Relaxed structures: Ti3MnFe2

The amount of Pt in Ti3MnFe2 was varied, by putting it in place of one Fe atom in cells of 24 and 12 atoms. In each cell the atoms and the lattice relaxed.

Pt substituting for Fe in Ti3MnFe2 (P4/mmm), 12.5% Pt, spin-polarized, relaxed in PBEsol:
{"group": "I4mm", "cell": {"a": 5.88, "c": 17.686}, "sites": [["Fe", "2a", 0, 0, 0.1681], ["Fe", "2a", 0, 0, 0.6671], ["Fe", "2a", 0, 0, 0.8317], ["Fe", "4b", 0, 0.5, 0.1677], ["Fe", "4b", 0, 0.5, 0.3318], ["Mn", "2a", 0, 0, 0.0008], ["Mn", "2a", 0, 0, 0.5002], ["Mn", "4b", 0, 0.5, 0.0004], ["Pt", "2a", 0, 0, 0.3329], ["Ti", "8c", 0.2441, 0.2441, 0.7475], ["Ti", "8c", 0.2443, 0.2443, 0.92], ["Ti", "8c", 0.2499, 0.2499, 0.0824]]}

Pt substituting for Fe in Ti3MnFe2 (P4/mmm), 25% Pt, spin-polarized, relaxed in PBEsol:
12
Lattice="-2.9559 2.9559 0 2.9559 2.9559 0 0 2.9559 -8.9223" pbc="T T T"
Fe -1.478 4.434 -7.474
Pt 1.478 4.434 -7.442
Ti 0 2.956 -5.834
Ti 0 5.912 -5.834
Mn -1.478 4.434 -4.44
Mn 1.478 4.434 -4.448
Ti 0 2.956 -2.997
Ti 0 5.912 -2.997
Fe -1.478 4.434 -1.475
Fe 1.478 4.434 -1.481
Ti 0 2.956 -0.095
Ti 0 5.912 -0.095
